Mg2MnCl6 (C2/m)

The starting structure is a calculated one from the Alexandria database (agm005713113).

How was it computed?
We optimised the atoms and lattice with plane-wave r2SCAN+rVV10 in our DFT code, keeping the symmetry. We then ran the hybrid HSE06 (our DFT code) on the result. For comparison we relaxed it with rVV10 (our DFT code).

Computing times, on virtual CPUs of a shared AMD EPYC server
Method | k-points | One run
r2SCAN+rVV10 (our DFT code) | 7×7×3 | 58 s on 2 CPUs
r2SCAN+rVV10 (VASP) | 7×7×3 | not given
rVV10 (our DFT code) | 7×7×3 | 60 s on 1 CPU
r2SCAN (our DFT code) | 7×7×3 | 37 s on 1 CPU
HISS (our DFT code) | 4×4×2 | 70 s on 2 CPUs
HSE06 (our DFT code) | 4×4×2 | 73 s on 2 CPUs
PBEsol+DMFT (w2dynamics) | 10×10×4 | not given
One run is the wall time to compute the 9-atom cell from scratch, at fixed geometry with those k-points, plus any analysis of its bands, orbitals and charges, which differs between methods. Semilocal runs correct the energies, forces and stresses of HISS (our DFT code) and HSE06 (our DFT code) for a coarse k-mesh, and a single run's time leaves them out. DMFT's k-points and times are for primitive cells, which can have fewer atoms, and one run covers its bands and all the iterations of its loop.

The formation energy's elemental references include antiferromagnetic fcc Mn. The HSE06 k-mesh is coarse, which can put its gap about 0.05 eV off. Bulk Mg2MnCl6 was computed with parallel spins. At its relaxed geometry under rVV10, the lower of two antiparallel starts ends within 15 meV per magnetic atom, so the true order is left open.

What does the calculation predict?
Property | r2SCAN+rVV10 | HSE06 | rVV10
Band gap (eV) | 3.07 | 4.87 | 1.78
Formation energy (eV/atom) | −2.048 | n/a | −1.808
Spin moment per atom (μB) | 0.56 | 0.56 | 0.56
Volume per atom (Å³) | 22.23 | n/a | 22.46
Bulk modulus (GPa) | n/a | n/a | 25
Shear modulus (GPa) | n/a | n/a | 13

In r2SCAN+rVV10 the valence edge is mainly Cl p and Mn d; the conduction edge is mainly Mn d. Dynamical mean-field theory (PBEsol+DMFT in w2dynamics; U = 6.8 eV and J = 0.76 eV on Mn d; a static U of 4 eV on Cl p) describes the paramagnet at 600 K. Such results depend on U and J, and a gap is typically 0.6 eV off. The paramagnet is an insulator, whose states are 64% Mn d just below the gap and 83% just above. It has a gap of about 4.8 eV and unscreened d moments of up to 4.9 μB.

What is known of its stability?
At 0 K, rVV10 finds no imaginary vibration at the zone centre.

Where are the atoms?
The crystal is monoclinic (C2/m). Its primitive cell in extended XYZ format, in Å:
9
Lattice="0 -3.6359 0 -6.6002 1.818 -0.5218 2.7742 0 -8.1187" pbc="T T T"
Mg -1.275 -1.818 -2.887
Mg -2.551 0 -5.753
Cl -4.227 -1.818 -6.142
Cl 0.401 0 -2.498
Cl -0.878 -1.818 -5.355
Cl -2.948 0 -3.286
Cl -1.701 -1.818 -0.422
Cl -2.125 0 -8.219
Mn 0 0 0

Mg has 6 Cl at 2.50 Å; Mn has 6 Cl at 2.53 Å.